Relaxed structures: Cu2ZnSiTe4

In Cu2ZnSiTe4, a fraction x of the Cu atoms was replaced by Ag. Every composition used one cell of 8 atoms with 2 of these sites, and the atoms and the lattice relaxed.

Cu2ZnSiTe4 (I-42m), relaxed in LDA (VASP):
{"group": "I-42m", "cell": {"a": 5.892, "c": 11.696}, "sites": [["Cu", "4d", 0, 0.5, 0.25], ["Si", "2b", 0, 0, 0.5], ["Te", "8i", 0.2444, 0.2444, 0.6312], ["Zn", "2a", 0, 0, 0]]}

Cu2ZnSiTe4 (I-42m), relaxed in SOGGA (VASP):
{"group": "I-42m", "cell": {"a": 5.919, "c": 11.733}, "sites": [["Cu", "4d", 0, 0.5, 0.25], ["Si", "2b", 0, 0, 0.5], ["Te", "8i", 0.2432, 0.2432, 0.631], ["Zn", "2a", 0, 0, 0]]}

Cu2ZnSiTe4 (I-42m), relaxed in r2SCAN+D4+SOC (our DFT code):
{"group": "I-42m", "cell": {"a": 5.953, "c": 11.856}, "sites": [["Cu", "4d", 0, 0.5, 0.25], ["Si", "2b", 0, 0, 0.5], ["Te", "8i", 0.2423, 0.2423, 0.6296], ["Zn", "2a", 0, 0, 0]]}

Cu2ZnSiTe4 (I-42m), relaxed in B3PW91 (VASP):
{"group": "I-42m", "cell": {"a": 6.006, "c": 11.996}, "sites": [["Cu", "4d", 0, 0.5, 0.25], ["Si", "2b", 0, 0, 0.5], ["Te", "8i", 0.2398, 0.2398, 0.628], ["Zn", "2a", 0, 0, 0]]}

CuAgZnSiTe4 (I-4), relaxed in LDA (VASP):
{"group": "I-4", "cell": {"a": 5.985, "c": 11.963}, "sites": [["Ag", "2d", 0, 0.5, 0.75], ["Cu", "2c", 0, 0.5, 0.25], ["Si", "2b", 0, 0, 0.5], ["Te", "8g", 0.231, 0.7444, 0.3746], ["Zn", "2a", 0, 0, 0]]}

CuAgZnSiTe4 (I-4), relaxed in SOGGA (VASP):
{"group": "I-4", "cell": {"a": 6.01, "c": 12.02}, "sites": [["Ag", "2d", 0, 0.5, 0.75], ["Cu", "2c", 0, 0.5, 0.25], ["Si", "2b", 0, 0, 0.5], ["Te", "8g", 0.2297, 0.7456, 0.375], ["Zn", "2a", 0, 0, 0]]}

CuAgZnSiTe4 (I-4), relaxed in r2SCAN+D4+SOC (our DFT code):
{"group": "I-4", "cell": {"a": 6.046, "c": 12.195}, "sites": [["Ag", "2d", 0, 0.5, 0.75], ["Cu", "2c", 0, 0.5, 0.25], ["Si", "2b", 0, 0, 0.5], ["Te", "8g", 0.228, 0.7461, 0.3767], ["Zn", "2a", 0, 0, 0]]}

CuAgZnSiTe4 (I-4), relaxed in B3PW91 (VASP):
{"group": "I-4", "cell": {"a": 6.094, "c": 12.374}, "sites": [["Ag", "2d", 0, 0.5, 0.75], ["Cu", "2c", 0, 0.5, 0.25], ["Si", "2b", 0, 0, 0.5], ["Te", "8g", 0.2265, 0.7495, 0.378], ["Zn", "2a", 0, 0, 0]]}

Ag2ZnSiTe4 (I-42m), relaxed in HSE06 (our DFT code):
{"group": "I-42m", "cell": {"a": 6.102, "c": 12.973}, "sites": [["Ag", "4d", 0, 0.5, 0.25], ["Si", "2b", 0, 0, 0.5], ["Te", "8i", 0.2377, 0.2377, 0.6152], ["Zn", "2a", 0, 0, 0]]}

Ag2ZnSiTe4 (I-42m), relaxed in r2SCAN+D4+SOC (our DFT code):
{"group": "I-42m", "cell": {"a": 6.057, "c": 12.895}, "sites": [["Ag", "4d", 0, 0.5, 0.25], ["Si", "2b", 0, 0, 0.5], ["Te", "8i", 0.2402, 0.2402, 0.6161], ["Zn", "2a", 0, 0, 0]]}

Ag2ZnSiTe4 (I-42m), relaxed in LDA (SIESTA):
{"group": "I-42m", "cell": {"a": 6.041, "c": 12.635}, "sites": [["Ag", "4d", 0, 0.5, 0.25], ["Si", "2b", 0, 0, 0.5], ["Te", "8i", 0.2417, 0.2417, 0.6185], ["Zn", "2a", 0, 0, 0]]}
